Relaxed structures: ScPd2Cu

In ScPd2Cu, every Cu atom was replaced by Zn, Ag or Au. Each began in the structure of ScPd2Cu, and the atoms and the lattice relaxed within its symmetry.

ScPd2Cu (P4/mmm), relaxed in rVV10 (VASP):
{"group": "P4/mmm", "cell": {"a": 4.083, "c": 3.76}, "sites": [["Cu", "1c", 0.5, 0.5, 0], ["Pd", "2e", 0, 0.5, 0.5], ["Sc", "1a", 0, 0, 0]]}

ScPd2Zn (P4/mmm), relaxed in PBEsol (our DFT code):
{"group": "P4/mmm", "cell": {"a": 4.076, "c": 3.702}, "sites": [["Pd", "2e", 0, 0.5, 0.5], ["Sc", "1a", 0, 0, 0], ["Zn", "1c", 0.5, 0.5, 0]]}

ScPd2Zn (P4/mmm), relaxed in rVV10 (VASP):
{"group": "P4/mmm", "cell": {"a": 4.174, "c": 3.782}, "sites": [["Pd", "2e", 0, 0.5, 0.5], ["Sc", "1a", 0, 0, 0], ["Zn", "1c", 0.5, 0.5, 0]]}

ScPd2Zn (P4/mmm), relaxed in HSE06 (our DFT code):
{"group": "P4/mmm", "cell": {"a": 4.142, "c": 3.711}, "sites": [["Pd", "2e", 0, 0.5, 0.5], ["Sc", "1a", 0, 0, 0], ["Zn", "1c", 0.5, 0.5, 0]]}

ScPd2Zn (P4/mmm), relaxed in LDA (SIESTA):
{"group": "P4/mmm", "cell": {"a": 4.04, "c": 3.64}, "sites": [["Pd", "2e", 0, 0.5, 0.5], ["Sc", "1a", 0, 0, 0], ["Zn", "1c", 0.5, 0.5, 0]]}

ScPd2Ag (P4/mmm), relaxed in rVV10 (VASP):
{"group": "P4/mmm", "cell": {"a": 4.193, "c": 3.868}, "sites": [["Ag", "1c", 0.5, 0.5, 0], ["Pd", "2e", 0, 0.5, 0.5], ["Sc", "1a", 0, 0, 0]]}

ScPd2Ag (P4/mmm), relaxed in LDA (SIESTA):
{"group": "P4/mmm", "cell": {"a": 4.049, "c": 3.745}, "sites": [["Ag", "1c", 0.5, 0.5, 0], ["Pd", "2e", 0, 0.5, 0.5], ["Sc", "1a", 0, 0, 0]]}

ScPd2Au (P4/mmm), relaxed in PBEsol (our DFT code):
{"group": "P4/mmm", "cell": {"a": 4.047, "c": 3.868}, "sites": [["Au", "1c", 0.5, 0.5, 0], ["Pd", "2e", 0, 0.5, 0.5], ["Sc", "1a", 0, 0, 0]]}

ScPd2Au (P4/mmm), relaxed in BEEF-vdW (VASP):
{"group": "P4/mmm", "cell": {"a": 4.145, "c": 3.955}, "sites": [["Au", "1c", 0.5, 0.5, 0], ["Pd", "2e", 0, 0.5, 0.5], ["Sc", "1a", 0, 0, 0]]}

ScPd2Au (P4/mmm), relaxed in rVV10 (VASP):
{"group": "P4/mmm", "cell": {"a": 4.146, "c": 3.966}, "sites": [["Au", "1c", 0.5, 0.5, 0], ["Pd", "2e", 0, 0.5, 0.5], ["Sc", "1a", 0, 0, 0]]}

ScPd2Au (P4/mmm), relaxed in HSE06 (our DFT code):
{"group": "P4/mmm", "cell": {"a": 4.081, "c": 3.906}, "sites": [["Au", "1c", 0.5, 0.5, 0], ["Pd", "2e", 0, 0.5, 0.5], ["Sc", "1a", 0, 0, 0]]}

ScPd2Au (P4/mmm), relaxed in LDA (SIESTA):
{"group": "P4/mmm", "cell": {"a": 4.008, "c": 3.831}, "sites": [["Au", "1c", 0.5, 0.5, 0], ["Pd", "2e", 0, 0.5, 0.5], ["Sc", "1a", 0, 0, 0]]}

ScPd2Ag (P4/mmm), held on the lattice of ScPd2Cu, relaxed in r2SCAN (our DFT code):
{"group": "P4/mmm", "cell": {"a": 4.021, "c": 3.697}, "sites": [["Ag", "1c", 0.5, 0.5, 0], ["Pd", "2e", 0, 0.5, 0.5], ["Sc", "1a", 0, 0, 0]]}

ScPd2Ag (P4/mmm), held on the lattice of ScPd2Cu, relaxed in PBEsol (our DFT code):
{"group": "P4/mmm", "cell": {"a": 3.986, "c": 3.682}, "sites": [["Ag", "1c", 0.5, 0.5, 0], ["Pd", "2e", 0, 0.5, 0.5], ["Sc", "1a", 0, 0, 0]]}

ScPd2Ag (P4/mmm), held on the lattice of ScPd2Cu, relaxed in rVV10 (VASP):
{"group": "P4/mmm", "cell": {"a": 4.083, "c": 3.76}, "sites": [["Ag", "1c", 0.5, 0.5, 0], ["Pd", "2e", 0, 0.5, 0.5], ["Sc", "1a", 0, 0, 0]]}

ScPd2Ag (P4/mmm), held on the lattice of ScPd2Cu, relaxed in HSE06 (our DFT code):
{"group": "P4/mmm", "cell": {"a": 4.043, "c": 3.701}, "sites": [["Ag", "1c", 0.5, 0.5, 0], ["Pd", "2e", 0, 0.5, 0.5], ["Sc", "1a", 0, 0, 0]]}

ScPd2Ag (P4/mmm), held on the lattice of ScPd2Cu, relaxed in LDA (SIESTA):
{"group": "P4/mmm", "cell": {"a": 3.942, "c": 3.64}, "sites": [["Ag", "1c", 0.5, 0.5, 0], ["Pd", "2e", 0, 0.5, 0.5], ["Sc", "1a", 0, 0, 0]]}
